Relaxed structures: GeSi5N8

In GeSi5N8, every Ge atom was replaced by Zr, Sn or Hf. Each began in the structure of GeSi5N8, and the atoms and the lattice relaxed within its symmetry.

GeSi5N8 (I-4), relaxed in LDA (GPAW):
{"group": "I-4", "cell": {"a": 6.476, "c": 6.521}, "sites": [["Ge", "2a", 0, 0, 0], ["N", "8g", 0.0325, 0.7203, 0.4036], ["N", "8g", 0.0337, 0.7717, 0.8381], ["Si", "2c", 0, 0.5, 0.25], ["Si", "8g", 0.1209, 0.2501, 0.623]]}

GeSi5N8 (I-4), relaxed in vdW-DF3-opt2 (Quantum ESPRESSO):
{"group": "I-4", "cell": {"a": 6.525, "c": 6.572}, "sites": [["Ge", "2a", 0, 0, 0], ["N", "8g", 0.0326, 0.7202, 0.4038], ["N", "8g", 0.0337, 0.772, 0.8381], ["Si", "2c", 0, 0.5, 0.25], ["Si", "8g", 0.121, 0.2501, 0.6231]]}

ZrSi5N8 (I-4), relaxed in vdW-DF3-opt2 (Quantum ESPRESSO):
{"group": "I-4", "cell": {"a": 6.713, "c": 6.614}, "sites": [["N", "8g", 0.0367, 0.7245, 0.3972], ["N", "8g", 0.0412, 0.7556, 0.8309], ["Si", "2c", 0, 0.5, 0.25], ["Si", "8g", 0.1124, 0.2527, 0.6217], ["Zr", "2a", 0, 0, 0]]}

SnSi5N8 (I-4), relaxed in LDA (GPAW):
{"group": "I-4", "cell": {"a": 6.573, "c": 6.653}, "sites": [["N", "8g", 0.0362, 0.7216, 0.4012], ["N", "8g", 0.04, 0.76, 0.8292], ["Si", "2c", 0, 0.5, 0.25], ["Si", "8g", 0.114, 0.2515, 0.6212], ["Sn", "2a", 0, 0, 0]]}

SnSi5N8 (I-4), relaxed in vdW-DF3-opt2 (Quantum ESPRESSO):
{"group": "I-4", "cell": {"a": 6.634, "c": 6.72}, "sites": [["N", "8g", 0.0365, 0.7215, 0.4014], ["N", "8g", 0.0407, 0.759, 0.828], ["Si", "2c", 0, 0.5, 0.25], ["Si", "8g", 0.1136, 0.2517, 0.6212], ["Sn", "2a", 0, 0, 0]]}

HfSi5N8 (I-4), relaxed in vdW-DF3-opt2 (Quantum ESPRESSO):
{"group": "I-4", "cell": {"a": 6.703, "c": 6.611}, "sites": [["Hf", "2a", 0, 0, 0], ["N", "8g", 0.0367, 0.7243, 0.3976], ["N", "8g", 0.0407, 0.7567, 0.8316], ["Si", "2c", 0, 0.5, 0.25], ["Si", "8g", 0.1128, 0.2529, 0.6219]]}

SnSi5N8 (I-4), held on the lattice of GeSi5N8, relaxed in PBEsol (VASP):
{"group": "I-4", "cell": {"a": 6.5, "c": 6.546}, "sites": [["N", "8g", 0.0342, 0.7251, 0.3974], ["N", "8g", 0.0375, 0.7552, 0.8325], ["Si", "2c", 0, 0.5, 0.25], ["Si", "8g", 0.1128, 0.2511, 0.6206], ["Sn", "2a", 0, 0, 0]]}

SnSi5N8 (I-4), held on the lattice of GeSi5N8, relaxed in LDA (GPAW):
{"group": "I-4", "cell": {"a": 6.475, "c": 6.524}, "sites": [["N", "8g", 0.034, 0.7248, 0.3976], ["N", "8g", 0.0371, 0.7564, 0.833], ["Si", "2c", 0, 0.5, 0.25], ["Si", "8g", 0.1132, 0.2511, 0.6207], ["Sn", "2a", 0, 0, 0]]}

SnSi5N8 (I-4), held on the lattice of GeSi5N8, relaxed in vdW-DF3-opt2 (Quantum ESPRESSO):
{"group": "I-4", "cell": {"a": 6.525, "c": 6.569}, "sites": [["N", "8g", 0.0343, 0.7249, 0.3975], ["N", "8g", 0.0377, 0.7551, 0.8321], ["Si", "2c", 0, 0.5, 0.25], ["Si", "8g", 0.1129, 0.2512, 0.6206], ["Sn", "2a", 0, 0, 0]]}
